Relaxed structures: Ga2O3

One point defect at a time was put into Ga2O3: O vacancy; Ga vacancy. The perfect cell has 40 atoms. Its lattice was held, and the atoms relaxed.

A neutral Ga vacancy in Ga2O3 (R-3c), 40-atom cell, spin-polarized, relaxed in PBE (VASP):
{"group": "R3", "cell": {"a": 10.132, "c": 13.643}, "sites": [["Ga", "3a", 0, 0, 0.1446], ["Ga", "3a", 0, 0, 0.3577], ["Ga", "3a", 0, 0, 0.6654], ["Ga", "9b", 0.1659, 0.8302, 0.1886], ["Ga", "9b", 0.1664, 0.3421, 0.4768], ["Ga", "9b", 0.1673, 0.3384, 0.9767], ["Ga", "9b", 0.1676, 0.8292, 0.6922], ["O", "9b", 0.0021, 0.851, 0.2492], ["O", "9b", 0.0044, 0.1625, 0.7443], ["O", "9b", 0.0129, 0.3357, 0.5786], ["O", "9b", 0.0141, 0.8354, 0.584], ["O", "9b", 0.0162, 0.679, 0.0862], ["O", "9b", 0.0189, 0.1806, 0.0797], ["O", "9b", 0.1466, 0.6874, 0.5864], ["O", "9b", 0.166, 0.4846, 0.0827]]}
